Relaxed structures: La2YAl3O9

Biaxial strain was applied to La2YAl3O9 in the (001) plane. Positive strain is tensile. The atoms and the rest of the lattice relaxed, so that the only stress is the imposed one.

La2YAl3O9 (Cmmm), +1% biaxial strain in the (001) plane, relaxed in PBE (VASP):
{"group": "Cmmm", "cell": {"a": 5.401, "b": 16.186, "c": 3.751}, "sites": [["Al", "2a", 0, 0, 0], ["Al", "4i", 0, 0.3349, 0], ["La", "4j", 0, 0.1653, 0.5], ["O", "2d", 0, 0, 0.5], ["O", "4e", 0.25, 0.25, 0], ["O", "4j", 0, 0.337, 0.5], ["O", "8p", 0.2461, 0.4187, 0], ["Y", "2c", 0, 0.5, 0.5]]}

La2YAl3O9 (Cmmm), +2% biaxial strain in the (001) plane, relaxed in PBE (VASP):
{"group": "Cmmm", "cell": {"a": 5.454, "b": 16.346, "c": 3.725}, "sites": [["Al", "2a", 0, 0, 0], ["Al", "4i", 0, 0.335, 0], ["La", "4j", 0, 0.1654, 0.5], ["O", "2d", 0, 0, 0.5], ["O", "4e", 0.25, 0.25, 0], ["O", "4j", 0, 0.3368, 0.5], ["O", "8p", 0.2459, 0.4188, 0], ["Y", "2c", 0, 0.5, 0.5]]}

La2YAl3O9 (Cmmm), +3% biaxial strain in the (001) plane, relaxed in PBE (VASP):
{"group": "Cmmm", "cell": {"a": 5.508, "b": 16.507, "c": 3.701}, "sites": [["Al", "2a", 0, 0, 0], ["Al", "4i", 0, 0.3351, 0], ["La", "4j", 0, 0.1655, 0.5], ["O", "2d", 0, 0, 0.5], ["O", "4e", 0.25, 0.25, 0], ["O", "4j", 0, 0.3364, 0.5], ["O", "8p", 0.2456, 0.4189, 0], ["Y", "2c", 0, 0.5, 0.5]]}

La2YAl3O9 (Cmmm), +3% biaxial strain in the (001) plane, other dimensions held, relaxed in PBE (VASP):
{"group": "Cmmm", "cell": {"a": 5.508, "b": 16.507, "c": 3.778}, "sites": [["Al", "2a", 0, 0, 0], ["Al", "4i", 0, 0.3351, 0], ["La", "4j", 0, 0.1652, 0.5], ["O", "2d", 0, 0, 0.5], ["O", "4e", 0.25, 0.25, 0], ["O", "4j", 0, 0.3371, 0.5], ["O", "8p", 0.2463, 0.4187, 0], ["Y", "2c", 0, 0.5, 0.5]]}
